Relaxed structures: Pb2SnSTe2

In Pb2SnSTe2, one Pb atom in 8 (next to 6 Te) was replaced by Cu, Sb or Bi. All runs used one cell of 24 atoms, in which the atoms and the lattice relaxed.

Pb2SnSTe2 (P3m1), relaxed in r2SCAN+SOC:
{"group": "P3m1", "cell": {"a": 4.422, "c": 11.15}, "sites": [["Pb", "1b", "1/3", "2/3", 0.5126], ["Pb", "1c", "2/3", "1/3", 0.1503], ["S", "1c", "2/3", "1/3", 0.6907], ["Sn", "1a", 0, 0, 0.8019], ["Te", "1a", 0, 0, 0.354], ["Te", "1b", "1/3", "2/3", 0.9905]]}

Pb2SnSTe2 (P3m1), relaxed in HSE06:
{"group": "P3m1", "cell": {"a": 4.435, "c": 10.853}, "sites": [["Pb", "1a", 0, 0, 0.4746], ["Pb", "1c", "2/3", "1/3", 0.8359], ["S", "1c", "2/3", "1/3", 0.3268], ["Sn", "1b", "1/3", "2/3", 0.1893], ["Te", "1a", 0, 0, 0.0177], ["Te", "1b", "1/3", "2/3", 0.6557]]}

Cu substituting for Pb (next to 6 Te) in Pb2SnSTe2 (P3m1), 1 in 8, relaxed in r2SCAN:
{"group": "P3m1", "cell": {"a": 8.892, "c": 10.886}, "sites": [["Cu", "1a", 0, 0, 0.0236], ["Pb", "1c", "2/3", "1/3", 0.5078], ["Pb", "3d", 0.1671, 0.3341, 0.5332], ["Pb", "3d", 0.5036, 0.0071, 0.1795], ["S", "1a", 0, 0, 0.6776], ["S", "3d", 0.0355, 0.5177, 0.6789], ["Sn", "1b", "1/3", "2/3", 0.805], ["Sn", "3d", 0.3264, 0.1632, 0.8234], ["Te", "1b", "1/3", "2/3", 0.3445], ["Te", "1c", "2/3", "1/3", 0.9828], ["Te", "3d", 0.1631, 0.3262, 0.9898], ["Te", "3d", 0.3319, 0.1659, 0.3481]]}

Cu substituting for Pb (next to 6 Te) in Pb2SnSTe2 (P3m1), 1 in 8, relaxed in PBEsol:
{"group": "P3m1", "cell": {"a": 8.688, "c": 10.783}, "sites": [["Cu", "1a", 0, 0, 0.0254], ["Pb", "1c", "2/3", "1/3", 0.5089], ["Pb", "3d", 0.1658, 0.3316, 0.5309], ["Pb", "3d", 0.5024, 0.0047, 0.1753], ["S", "1a", 0, 0, 0.6808], ["S", "3d", 0.0124, 0.5062, 0.6817], ["Sn", "1b", "1/3", "2/3", 0.8091], ["Sn", "3d", 0.3332, 0.1666, 0.8172], ["Te", "1b", "1/3", "2/3", 0.3506], ["Te", "1c", "2/3", "1/3", 0.9875], ["Te", "3d", 0.1657, 0.3314, 0.993], ["Te", "3d", 0.3221, 0.1611, 0.3479]]}

Cu substituting for Pb (next to 6 Te) in Pb2SnSTe2 (P3m1), 1 in 8, relaxed in r2SCAN+SOC:
{"group": "P3m1", "cell": {"a": 8.857, "c": 10.92}, "sites": [["Cu", "1a", 0, 0, 0.0273], ["Pb", "1c", "2/3", "1/3", 0.505], ["Pb", "3d", 0.166, 0.332, 0.5345], ["Pb", "3d", 0.5023, 0.0046, 0.1802], ["S", "1a", 0, 0, 0.6759], ["S", "3d", 0.0321, 0.516, 0.6784], ["Sn", "1b", "1/3", "2/3", 0.8048], ["Sn", "3d", 0.3287, 0.1643, 0.8242], ["Te", "1b", "1/3", "2/3", 0.3442], ["Te", "1c", "2/3", "1/3", 0.9811], ["Te", "3d", 0.1631, 0.3261, 0.9899], ["Te", "3d", 0.3299, 0.1649, 0.3468]]}

Sb substituting for Pb (next to 6 Te) in Pb2SnSTe2 (P3m1), 1 in 8, relaxed in r2SCAN:
{"group": "P3m1", "cell": {"a": 8.927, "c": 10.854}, "sites": [["Pb", "1c", "2/3", "1/3", 0.512], ["Pb", "3d", 0.0004, 0.5002, 0.1701], ["Pb", "3d", 0.1642, 0.3284, 0.5273], ["S", "1a", 0, 0, 0.672], ["S", "3d", 0.0275, 0.5138, 0.6804], ["Sb", "1a", 0, 0, 0.1348], ["Sn", "1b", "1/3", "2/3", 0.8007], ["Sn", "3d", 0.3395, 0.1698, 0.8092], ["Te", "1b", "1/3", "2/3", 0.3443], ["Te", "1c", "2/3", "1/3", 0.9787], ["Te", "3d", 0.1594, 0.3188, 0.9875], ["Te", "3d", 0.3337, 0.1668, 0.3446]]}

Sb substituting for Pb (next to 6 Te) in Pb2SnSTe2 (P3m1), 1 in 8, relaxed in PBEsol:
{"group": "P3m1", "cell": {"a": 8.781, "c": 10.664}, "sites": [["Pb", "1c", "2/3", "1/3", 0.5279], ["Pb", "3d", 0.0002, 0.5001, 0.1641], ["Pb", "3d", 0.1659, 0.3319, 0.5265], ["S", "1a", 0, 0, 0.6742], ["S", "3d", 0.0078, 0.5039, 0.6762], ["Sb", "1a", 0, 0, 0.1581], ["Sn", "1b", "1/3", "2/3", 0.8044], ["Sn", "3d", 0.3342, 0.1671, 0.8087], ["Te", "1b", "1/3", "2/3", 0.3462], ["Te", "1c", "2/3", "1/3", 0.9798], ["Te", "3d", 0.1617, 0.3233, 0.9868], ["Te", "3d", 0.3278, 0.1639, 0.3408]]}

Sb substituting for Pb (next to 6 Te) in Pb2SnSTe2 (P3m1), 1 in 8, relaxed in r2SCAN+SOC:
{"group": "P3m1", "cell": {"a": 8.888, "c": 10.951}, "sites": [["Pb", "1c", "2/3", "1/3", 0.5089], ["Pb", "3d", 0.1687, 0.3373, 0.5172], ["Pb", "3d", 0.5041, 0.0083, 0.1611], ["S", "1a", 0, 0, 0.6878], ["S", "3d", 0.0224, 0.5112, 0.6872], ["Sb", "1a", 0, 0, 0.1371], ["Sn", "1b", "1/3", "2/3", 0.8001], ["Sn", "3d", 0.3285, 0.1643, 0.8039], ["Te", "1b", "1/3", "2/3", 0.3491], ["Te", "1c", "2/3", "1/3", 0.9851], ["Te", "3d", 0.1604, 0.3208, 0.9928], ["Te", "3d", 0.3315, 0.1658, 0.3484]]}

Sb substituting for Pb (next to 6 Te) in Pb2SnSTe2 (P3m1), 1 in 8, relaxed in HSE06:
{"group": "P3m1", "cell": {"a": 8.934, "c": 10.739}, "sites": [["Pb", "1c", "2/3", "1/3", 0.511], ["Pb", "3d", 0.1656, 0.3312, 0.5262], ["Pb", "3d", 0.5013, 0.0026, 0.1684], ["S", "1a", 0, 0, 0.6751], ["S", "3d", 0.0272, 0.5136, 0.681], ["Sb", "1a", 0, 0, 0.1359], ["Sn", "1b", "1/3", "2/3", 0.8011], ["Sn", "3d", 0.3361, 0.1681, 0.8075], ["Te", "1b", "1/3", "2/3", 0.3437], ["Te", "1c", "2/3", "1/3", 0.9798], ["Te", "3d", 0.1587, 0.3174, 0.9901], ["Te", "3d", 0.3335, 0.1667, 0.3446]]}

Bi substituting for Pb (next to 6 Te) in Pb2SnSTe2 (P3m1), 1 in 8, relaxed in r2SCAN:
{"group": "P3m1", "cell": {"a": 8.936, "c": 10.822}, "sites": [["Bi", "1a", 0, 0, 0.159], ["Pb", "1c", "2/3", "1/3", 0.5309], ["Pb", "3d", 0.1661, 0.3323, 0.5275], ["Pb", "3d", 0.5003, 0.0006, 0.1671], ["S", "1a", 0, 0, 0.6708], ["S", "3d", 0.0202, 0.5101, 0.673], ["Sn", "1b", "1/3", "2/3", 0.8], ["Sn", "3d", 0.3317, 0.1659, 0.8129], ["Te", "1b", "1/3", "2/3", 0.3416], ["Te", "1c", "2/3", "1/3", 0.9765], ["Te", "3d", 0.1616, 0.3232, 0.9847], ["Te", "3d", 0.3358, 0.1679, 0.3419]]}

Bi substituting for Pb (next to 6 Te) in Pb2SnSTe2 (P3m1), 1 in 8, relaxed in PBEsol:
{"group": "P3m1", "cell": {"a": 8.796, "c": 10.687}, "sites": [["Bi", "1a", 0, 0, 0.1628], ["Pb", "1c", "2/3", "1/3", 0.5347], ["Pb", "3d", 0.1665, 0.333, 0.527], ["Pb", "3d", 0.5, 0.0001, 0.1637], ["S", "1a", 0, 0, 0.6736], ["S", "3d", 0.0049, 0.5024, 0.6744], ["Sn", "1b", "1/3", "2/3", 0.8032], ["Sn", "3d", 0.333, 0.1665, 0.8094], ["Te", "1b", "1/3", "2/3", 0.3455], ["Te", "1c", "2/3", "1/3", 0.9792], ["Te", "3d", 0.1645, 0.329, 0.9835], ["Te", "3d", 0.332, 0.166, 0.3424]]}

Bi substituting for Pb (next to 6 Te) in Pb2SnSTe2 (P3m1), 1 in 8, relaxed in r2SCAN+SOC:
{"group": "P3m1", "cell": {"a": 8.887, "c": 10.946}, "sites": [["Bi", "1a", 0, 0, 0.1516], ["Pb", "1c", "2/3", "1/3", 0.5179], ["Pb", "3d", 0.1694, 0.3389, 0.5185], ["Pb", "3d", 0.5032, 0.0064, 0.1585], ["S", "1a", 0, 0, 0.6869], ["S", "3d", 0.0181, 0.509, 0.6836], ["Sn", "1b", "1/3", "2/3", 0.8023], ["Sn", "3d", 0.3267, 0.1634, 0.8055], ["Te", "1b", "1/3", "2/3", 0.348], ["Te", "1c", "2/3", "1/3", 0.984], ["Te", "3d", 0.1647, 0.3295, 0.9875], ["Te", "3d", 0.3352, 0.1676, 0.3495]]}

Bi substituting for Pb (next to 6 Te) in Pb2SnSTe2 (P3m1), 1 in 8, relaxed in HSE06:
{"group": "P3m1", "cell": {"a": 8.911, "c": 10.789}, "sites": [["Bi", "1a", 0, 0, 0.1534], ["Pb", "1c", "2/3", "1/3", 0.5236], ["Pb", "3d", 0.1667, 0.3335, 0.5268], ["Pb", "3d", 0.501, 0.002, 0.1668], ["S", "1a", 0, 0, 0.6743], ["S", "3d", 0.0193, 0.5096, 0.6749], ["Sn", "1b", "1/3", "2/3", 0.8005], ["Sn", "3d", 0.332, 0.166, 0.811], ["Te", "1b", "1/3", "2/3", 0.3427], ["Te", "1c", "2/3", "1/3", 0.9793], ["Te", "3d", 0.1618, 0.3236, 0.9866], ["Te", "3d", 0.3337, 0.1669, 0.3426]]}
